Relaxed structures: CdZnTe2

In CdZnTe2, every Te atom was replaced by S or Se. Each began in the structure of CdZnTe2, and the atoms and the lattice relaxed within its symmetry.

CdZnTe2 (I-42d), relaxed in PBE (VASP):
{"group": "I-42d", "cell": {"a": 6.413, "c": 12.714}, "sites": [["Cd", "4b", 0, 0, 0.5], ["Te", "8d", 0.2262, 0.75, 0.125], ["Zn", "4a", 0, 0, 0]]}

CdZnTe2 (I-42d), relaxed in LDA (Quantum ESPRESSO):
{"group": "I-42d", "cell": {"a": 6.225, "c": 12.34}, "sites": [["Cd", "4b", 0, 0, 0.5], ["Te", "8d", 0.2262, 0.75, 0.125], ["Zn", "4a", 0, 0, 0]]}

CdZnS2 (I-42d), relaxed in PBE (VASP):
{"group": "I-42d", "cell": {"a": 5.71, "c": 11.251}, "sites": [["Cd", "4b", 0, 0, 0.5], ["S", "8d", 0.2203, 0.75, 0.125], ["Zn", "4a", 0, 0, 0]]}

CdZnS2 (I-42d), relaxed in LDA (Quantum ESPRESSO):
{"group": "I-42d", "cell": {"a": 5.552, "c": 10.93}, "sites": [["Cd", "4b", 0, 0, 0.5], ["S", "8d", 0.22, 0.75, 0.125], ["Zn", "4a", 0, 0, 0]]}

CdZnSe2 (I-42d), relaxed in PBE (VASP):
{"group": "I-42d", "cell": {"a": 5.987, "c": 11.83}, "sites": [["Cd", "4b", 0, 0, 0.5], ["Se", "8d", 0.2228, 0.75, 0.125], ["Zn", "4a", 0, 0, 0]]}

CdZnSe2 (I-42d), relaxed in LDA (Quantum ESPRESSO):
{"group": "I-42d", "cell": {"a": 5.811, "c": 11.478}, "sites": [["Cd", "4b", 0, 0, 0.5], ["Se", "8d", 0.2225, 0.75, 0.125], ["Zn", "4a", 0, 0, 0]]}
